Crystal record: Mn2V2O7 (C2/m)

The starting structure is Materials Project mp-19142.

Method
VASP relaxed the atoms and the lattice in PBE+U, with PBE PAW potentials (O, V_pv, Mn_pv), a 520 eV cutoff, Gaussian smearing of 0.05 eV, U = 3.25 eV on V d, U = 3.9 eV on Mn d and 5×5×5 k-points along the computed cell's own vectors. r2SCAN was run once at that geometry, with no U, from the same starting spins. The spins are collinear and spin–orbit coupling is left out, so no moment has an orbital part. An atom's moment is the part within a sphere round it, so the atoms' moments needn't add up to the cell's. In a test, such moments on V to Ni lay typically 0.2 to 0.4 μB from measured ordered moments. In a test, a search of spin orders like the one below ended with antiparallel spins for three in four known antiferromagnets, and with parallel ones for seven in eight ferromagnets.

Computing times, on virtual CPUs of a shared Intel Xeon server
Method | k-points | Work | Runs | Total CPU time
PBE+U (VASP) | 5×5×5 | 1 cell of 11 atoms, relaxed | 6 | 2.2 h
r2SCAN (VASP) | 5×5×5 | 1 cell of 11 atoms, fixed geometry | 1 | 25 min
A total includes any relaxation, mostly from another method's geometry, and further runs for band edges, spin states, other properties or references, whose cells and meshes can differ.

The PBE+U formation energy is against the pure elements, each relaxed by the same method but with no U on V or Mn. It includes the fitted corrections of Wang et al. (2021) that the Materials Project uses: −0.687 eV for each O, −1.700 eV for each V and −1.668 eV for each Mn. In a test on known compounds, such values lay typically 0.05 eV per atom from measured enthalpies, and over 0.18 in one case of ten. It doesn't show whether the crystal is stable against other compounds.

Structure
The crystal is monoclinic (C2/m). Its 11-atom cell in extended XYZ format, in Å:
11
Lattice="3.2703 -4.4902 -0.0085 3.2703 4.4902 -0.0085 -1.0581 0 4.9887" pbc="T T T"
O 2.741 0 2.486
O 0.928 1.456 3.953
O 4.555 1.456 1.018
O 0.928 -1.456 3.953
O 4.555 -1.456 1.018
O 0.228 0 1.41
O 5.254 0 3.561
V 4.452 0 1.965
V 1.03 0 3.007
Mn 3.27 2.808 -0.008
Mn 3.27 -2.808 -0.008

Spin moments in μB, in the same order of atoms:
PBE+U: −0.02 −0.02 −0.02 −0.02 −0.02 −0.01 −0.01 0.29 0.29 4.57 4.57
r2SCAN: −0.01 −0.01 −0.01 −0.01 −0.01 0.01 0.01 0.36 0.36 4.44 4.44

Results
Property | Method and value
Net spin moment of the 11-atom cell | PBE+U gives 10.00 μB, r2SCAN gives 9.99 μB
Formation energy | PBE+U gives −2.320 eV/atom
Volume | PBE+U gives 13.31 Å³ per atom

In PBE+U the state given has parallel spins, and a gap at the computed k-points. Its spins started with sizes of 3 μB on V and 5 μB on Mn. The crystal was first relaxed from a start with parallel spins, and two other patterns of signs were then tried at that geometry. The first state is the one given. The nearest other had antiparallel spins that cancel, and lay 4 meV per atom of Mn above it. So small a difference leaves the true order open. The relaxation kept the symmetry of the atoms and their starting spins. Any distortions of under 0.02 Å were then averaged out.